Relaxed structures: In2GaAl2N5

In In2GaAl2N5, a fraction x of the In atoms was replaced by Sc. Every composition used one cell of 20 atoms with 4 of these sites, and the atoms and the lattice relaxed.

In2GaAl2N5 (F222), relaxed in HSE06 (VASP):
{"group": "F222", "cell": {"a": 4.626, "b": 4.627, "c": 23.262}, "sites": [["Al", "8g", 0, 0, 0.4097], ["Ga", "4a", 0, 0, 0], ["In", "8g", 0, 0, 0.1919], ["N", "4c", 0.25, 0.25, 0.25], ["N", "8h", 0.25, 0.25, 0.0473], ["N", "8h", 0.25, 0.25, 0.6331]]}

In2GaAl2N5 (started in F222), relaxed in PBEsol (VASP) (doubtful: it relaxed to a cell whose proportions differ from the given one's by over 8%):
{"group": "I-4m2", "cell": {"a": 3.276, "c": 23.281}, "sites": [["Al", "4e", 0, 0, 0.4097], ["Ga", "2a", 0, 0, 0], ["In", "4e", 0, 0, 0.1919], ["N", "2d", 0, 0.5, 0.75], ["N", "4f", 0, 0.5, 0.1329], ["N", "4f", 0, 0.5, 0.5472]]}

In2GaAl2N5 (F222), relaxed in r2SCAN (VASP):
{"group": "F222", "cell": {"a": 4.631, "b": 4.632, "c": 23.353}, "sites": [["Al", "8g", 0, 0, 0.4098], ["Ga", "4a", 0, 0, 0], ["In", "8g", 0, 0, 0.1917], ["N", "4d", 0.25, 0.25, 0.75], ["N", "8h", 0.25, 0.25, 0.1326], ["N", "8h", 0.25, 0.25, 0.5474]]}

ScIn3Ga2Al4N10 (C2), relaxed in PBEsol (VASP) (doubtful: it relaxed to a cell whose proportions differ from the given one's by over 8%):
{"group": "C2", "cell": {"a": 4.608, "b": 23.321, "c": 4.608, "beta": 90.08}, "sites": [["Al", "2a", 0, 0.4089, 0], ["Al", "2a", 0, 0.5906, 0], ["Al", "2b", 0, 0.0906, 0.5], ["Al", "2b", 0, 0.9089, 0.5], ["Ga", "2a", 0, 0.9998, 0], ["Ga", "2b", 0, 0.4997, 0.5], ["In", "2a", 0, 0.1926, 0], ["In", "2a", 0, 0.8083, 0], ["In", "2b", 0, 0.6926, 0.5], ["N", "4c", 0.2428, 0.3655, 0.7428], ["N", "4c", 0.2434, 0.2514, 0.2566], ["N", "4c", 0.2498, 0.9525, 0.7502], ["N", "4c", 0.2499, 0.1336, 0.7499], ["N", "4c", 0.2499, 0.5473, 0.75], ["Sc", "2b", 0, 0.3073, 0.5]]}

ScIn3Ga2Al4N10 (C2), relaxed in r2SCAN (VASP):
{"group": "C2", "cell": {"a": 4.61, "b": 23.378, "c": 4.611, "beta": 90.06}, "sites": [["Al", "2a", 0, 0.4091, 0], ["Al", "2a", 0, 0.5905, 0], ["Al", "2b", 0, 0.0904, 0.5], ["Al", "2b", 0, 0.9091, 0.5], ["Ga", "2a", 0, 0.9998, 0], ["Ga", "2b", 0, 0.4998, 0.5], ["In", "2a", 0, 0.1923, 0], ["In", "2a", 0, 0.8085, 0], ["In", "2b", 0, 0.6923, 0.5], ["N", "4c", 0.2435, 0.366, 0.7435], ["N", "4c", 0.244, 0.2512, 0.256], ["N", "4c", 0.2498, 0.9524, 0.7502], ["N", "4c", 0.2499, 0.1331, 0.7499], ["N", "4c", 0.2499, 0.5475, 0.75], ["Sc", "2b", 0, 0.3075, 0.5]]}

ScInGaAl2N5 (C2221), relaxed in PBEsol (VASP) (doubtful: it relaxed to a cell whose proportions differ from the given one's by over 8%):
{"group": "C222_1", "cell": {"a": 4.582, "b": 23.39, "c": 4.577}, "sites": [["Al", "4b", 0, 0.1587, 0.25], ["Al", "4b", 0, 0.3413, 0.25], ["Ga", "4b", 0, 0.25, 0.75], ["In", "4b", 0, 0.4423, 0.75], ["N", "4a", 0.2376, 0, 0.5], ["N", "8c", 0.2424, 0.1149, 0.9924], ["N", "8c", 0.2497, 0.2976, 0.9997], ["Sc", "4b", 0, 0.0565, 0.75]]}

ScInGaAl2N5 (C2221), relaxed in r2SCAN (VASP):
{"group": "C222_1", "cell": {"a": 4.588, "b": 23.427, "c": 4.585}, "sites": [["Al", "4b", 0, 0.1589, 0.25], ["Al", "4b", 0, 0.3411, 0.25], ["Ga", "4b", 0, 0.25, 0.75], ["In", "4b", 0, 0.4421, 0.75], ["N", "4a", 0.2385, 0, 0.5], ["N", "8c", 0.2432, 0.1155, 0.9933], ["N", "8c", 0.2497, 0.2978, 0.9998], ["Sc", "4b", 0, 0.0569, 0.75]]}

Sc3InGa2Al4N10 (C2), relaxed in r2SCAN (VASP):
{"group": "C2", "cell": {"a": 4.589, "b": 23.251, "c": 4.59, "beta": 90.04}, "sites": [["Al", "2a", 0, 0.4079, 0], ["Al", "2a", 0, 0.5914, 0], ["Al", "2b", 0, 0.0914, 0.5], ["Al", "2b", 0, 0.9079, 0.5], ["Ga", "2a", 0, 0.9997, 0], ["Ga", "2b", 0, 0.4997, 0.5], ["In", "2b", 0, 0.6933, 0.5], ["N", "4c", 0.2435, 0.1352, 0.7565], ["N", "4c", 0.2436, 0.2518, 0.2436], ["N", "4c", 0.2498, 0.8636, 0.2502], ["N", "4c", 0.2499, 0.5478, 0.7499], ["N", "4c", 0.25, 0.9517, 0.75], ["Sc", "2a", 0, 0.194, 0], ["Sc", "2a", 0, 0.8073, 0], ["Sc", "2b", 0, 0.3073, 0.5]]}

Sc2GaAl2N5 (F222), relaxed in HSE06 (VASP):
{"group": "F222", "cell": {"a": 4.583, "b": 4.584, "c": 23.077}, "sites": [["Al", "8g", 0, 0, 0.4077], ["Ga", "4a", 0, 0, 0], ["N", "4c", 0.25, 0.25, 0.25], ["N", "8h", 0.25, 0.25, 0.0482], ["N", "8h", 0.25, 0.25, 0.6373], ["Sc", "8g", 0, 0, 0.1937]]}

Sc2GaAl2N5 (started in F222), relaxed in PBEsol (VASP) (doubtful: it relaxed to a cell whose proportions differ from the given one's by over 8%):
{"group": "I-4m2", "cell": {"a": 3.237, "c": 23.065}, "sites": [["Al", "4e", 0, 0, 0.4072], ["Ga", "2a", 0, 0, 0], ["N", "2d", 0, 0.5, 0.75], ["N", "4f", 0, 0.5, 0.1379], ["N", "4f", 0, 0.5, 0.5483], ["Sc", "4e", 0, 0, 0.194]]}

Sc2GaAl2N5 (F222), relaxed in r2SCAN (VASP):
{"group": "F222", "cell": {"a": 4.586, "b": 4.588, "c": 23.134}, "sites": [["Al", "8g", 0, 0, 0.4077], ["Ga", "4a", 0, 0, 0], ["N", "4d", 0.25, 0.25, 0.75], ["N", "8h", 0.25, 0.25, 0.137], ["N", "8h", 0.25, 0.25, 0.5483], ["Sc", "8g", 0, 0, 0.1936]]}
